Trigonal AgTlSe2 from first principles

This crystal was derived from AgInSe2 (P3m1; itself made from CdSe by substitution) by replacing In by Tl, then relaxing it anew from a structure of space group R3m.

We optimised the atoms and lattice with plane-wave PBEsol in VASP, keeping the symmetry. For comparison we relaxed it with the machine-learned potential PET-OMat-S.

Computing times, on virtual CPUs of a shared server
Method | k-points | One run
PBEsol (VASP) | 11×11×11 | 2.1 min on 1 CPU
PET-OMat-S | n/a | under 1 s on 1 CPU
One run is the wall time to compute the 4-atom cell from scratch, at fixed geometry with those k-points, plus any analysis of its bands, orbitals and charges, which differs between methods.

The density of states is a broadened average over interpolated bands, and can be 20% or more from the value at the Fermi level itself. The Fermi velocity is from interpolated bands, which at times puts it 10 to 20% too low.

Property | PBEsol | PET-OMat-S
Formation energy (eV/atom) | −0.116 | −0.167
Volume per atom (Å³) | 28.40 | 30.36
Bulk modulus (GPa) | n/a | 39
Density of states at E_F (states/eV per atom) | 0.29 | n/a
Mean Fermi velocity (10⁵ m/s) | 3.3 | n/a

It has no band gap in PBEsol, and the states at the Fermi level are mainly Se p and Ag d.

At 0 K, PET-OMat-S finds no imaginary vibration in a supercell of 16 atoms. In PBEsol another structure, of space group I-42d, lies 34 meV/atom lower.

The crystal is trigonal (R3m). Its primitive cell in extended XYZ format, in Å:
4
Lattice="2.1696 3.7579 0 -2.1696 3.7579 0 0 -2.5053 6.9675" pbc="T T T"
Se 0 0 2.469
Se 0 2.505 6.27
Ag 0 5.011 6.776
Tl 0 2.505 3.645